Relaxed structures: Mg2Cd3S4Te

In Mg2Cd3S4Te, every Mg atom was replaced by Be or Zn. Each began in the structure of Mg2Cd3S4Te, and the atoms and the lattice relaxed within its symmetry.

Be2Cd3S4Te (I-4m2), relaxed in r2SCAN (VASP):
{"group": "I-4m2", "cell": {"a": 3.905, "c": 29.064}, "sites": [["Be", "4e", 0, 0, 0.4087], ["Cd", "2a", 0, 0, 0], ["Cd", "4e", 0, 0, 0.1829], ["S", "4f", 0, 0.5, 0.1273], ["S", "4f", 0, 0.5, 0.5553], ["Te", "2d", 0, 0.5, 0.75]]}
